Relaxed structures: SrRh2Ga2

Films of SrRh2Ga2 with (100) faces were cut to different thicknesses. Each has the bulk's composition, and bare surfaces. The in-plane lattice was held at the bulk's, and all atoms relaxed.

SrRh2Ga2 (P4/nmm), relaxed in PBEsol:
{"group": "P4/nmm", "origin": 2, "cell": {"a": 4.335, "c": 9.91}, "sites": [["Ga", "2b", 0.25, 0.75, 0.5], ["Ga", "2c", 0.25, 0.25, 0.122], ["Rh", "2a", 0.25, 0.75, 0], ["Rh", "2c", 0.25, 0.25, 0.377], ["Sr", "2c", 0.25, 0.25, 0.7604]]}

SrRh2Ga2 (P4/nmm), relaxed in r2SCAN+SOC:
{"group": "P4/nmm", "origin": 2, "cell": {"a": 4.369, "c": 9.949}, "sites": [["Ga", "2b", 0.25, 0.75, 0.5], ["Ga", "2c", 0.25, 0.25, 0.1206], ["Rh", "2a", 0.25, 0.75, 0], ["Rh", "2c", 0.25, 0.25, 0.3779], ["Sr", "2c", 0.25, 0.25, 0.7603]]}

The (100) surface of SrRh2Ga2 (P4/nmm), 4.3 Å film, relaxed in r2SCAN:
10
Lattice="4.3692 0 0 0 9.9479 0 0 0 15.1675" pbc="T T F"
Sr 0 7.721 6.205
Ga 2.185 4.142 6.293
Ga 0 1.525 6.654
Rh 2.185 0.228 6.774
Rh 0 3.982 7.187
Rh 2.185 5.966 7.981
Rh 0 9.72 8.394
Ga 2.185 8.423 8.513
Ga 0 5.806 8.875
Sr 2.185 2.227 8.963

The (100) surface of SrRh2Ga2 (P4/nmm), 4.3 Å film, relaxed in PBEsol:
10
Lattice="4.335 0 0 0 9.9103 0 0 0 15.1675" pbc="T T F"
Sr 0 7.68 6.211
Ga 2.167 4.044 6.284
Ga 0 1.563 6.643
Rh 2.167 0.237 6.82
Rh 0 4.002 7.22
Rh 2.167 5.908 7.947
Rh 0 9.673 8.347
Ga 2.167 8.347 8.524
Ga 0 5.866 8.884
Sr 2.167 2.23 8.956

The (100) surface of SrRh2Ga2 (P4/nmm), 6.5 Å film, relaxed in r2SCAN:
15
Lattice="4.3692 0 0 0 9.9479 0 0 0 17.335" pbc="T T F"
Ga 0 1.25 6.481
Rh 0 3.757 6.513
Ga 2.185 4.863 6.491
Sr 0 7.6 6.498
Rh 2.185 0.14 6.71
Sr 2.185 2.401 8.668
Ga 0 4.89 8.668
Rh 2.185 6.16 8.668
Ga 2.185 8.669 8.668
Rh 0 9.9 8.668
Rh 2.185 0.14 10.625
Rh 0 3.757 10.822
Ga 2.185 4.863 10.844
Sr 0 7.6 10.837
Ga 0 1.25 10.854

The (100) surface of SrRh2Ga2 (P4/nmm), 6.5 Å film, relaxed in PBEsol:
15
Lattice="4.335 0 0 0 9.9103 0 0 0 17.335" pbc="T T F"
Ga 0 1.255 6.482
Rh 0 3.74 6.52
Ga 2.167 4.843 6.494
Sr 0 7.582 6.532
Rh 2.167 0.139 6.741
Sr 2.167 2.399 8.668
Ga 0 4.871 8.668
Rh 2.167 6.129 8.668
Ga 2.167 8.608 8.668
Rh 0 9.862 8.668
Rh 2.167 0.139 10.594
Rh 0 3.74 10.815
Ga 2.167 4.843 10.841
Sr 0 7.582 10.804
Ga 0 1.255 10.853

The (100) surface of SrRh2Ga2 (P4/nmm), 8.7 Å film, relaxed in r2SCAN:
20
Lattice="4.3692 0 0 0 9.9479 0 0 0 19.5025" pbc="T T F"
Ga 2.185 4.761 6.256
Sr 0 7.654 6.438
Ga 0 1.335 6.547
Rh 2.185 0.18 6.709
Rh 0 3.826 6.663
Rh 2.185 6.089 8.375
Ga 2.185 8.676 8.648
Sr 2.185 2.42 8.744
Rh 0 9.946 8.698
Ga 0 4.926 8.806
Ga 2.185 5.022 10.697
Rh 2.185 0.002 10.805
Sr 0 7.527 10.759
Ga 0 1.272 10.854
Rh 0 3.859 11.128
Rh 2.185 6.122 12.84
Rh 0 9.768 12.793
Ga 2.185 8.613 12.956
Sr 2.185 2.293 13.064
Ga 0 5.187 13.247

The (100) surface of SrRh2Ga2 (P4/nmm), 8.7 Å film, relaxed in PBEsol:
20
Lattice="4.335 0 0 0 9.9103 0 0 0 19.5025" pbc="T T F"
Ga 2.167 4.706 6.22
Sr 0 7.619 6.487
Ga 0 1.332 6.565
Rh 0 3.81 6.697
Rh 2.167 0.153 6.764
Rh 2.167 6.04 8.338
Sr 2.167 2.416 8.735
Ga 2.167 8.592 8.682
Rh 0 9.898 8.711
Ga 0 4.905 8.836
Ga 2.167 5.006 10.667
Rh 2.167 0.012 10.791
Ga 0 1.318 10.82
Sr 0 7.494 10.767
Rh 0 3.871 11.164
Rh 0 9.757 12.739
Rh 2.167 6.101 12.805
Ga 2.167 8.578 12.938
Sr 2.167 2.291 13.016
Ga 0 5.205 13.282

The (100) surface of SrRh2Ga2 (P4/nmm), 8.7 Å film, relaxed in r2SCAN+SOC:
20
Lattice="4.369 0 0 0 9.9492 0 0 0 19.5025" pbc="T T F"
Ga 2.185 4.76 6.252
Sr 0 7.653 6.438
Ga 0 1.337 6.547
Rh 2.185 0.179 6.71
Rh 0 3.828 6.663
Rh 2.185 6.087 8.371
Ga 2.185 8.675 8.648
Sr 2.185 2.422 8.744
Rh 0 9.947 8.698
Ga 0 4.927 8.807
Ga 2.185 5.022 10.695
Rh 2.185 0.002 10.805
Sr 0 7.527 10.759
Ga 0 1.274 10.854
Rh 0 3.862 11.131
Rh 2.185 6.121 12.839
Rh 0 9.77 12.792
Ga 2.185 8.613 12.955
Sr 2.185 2.296 13.065
Ga 0 5.189 13.25
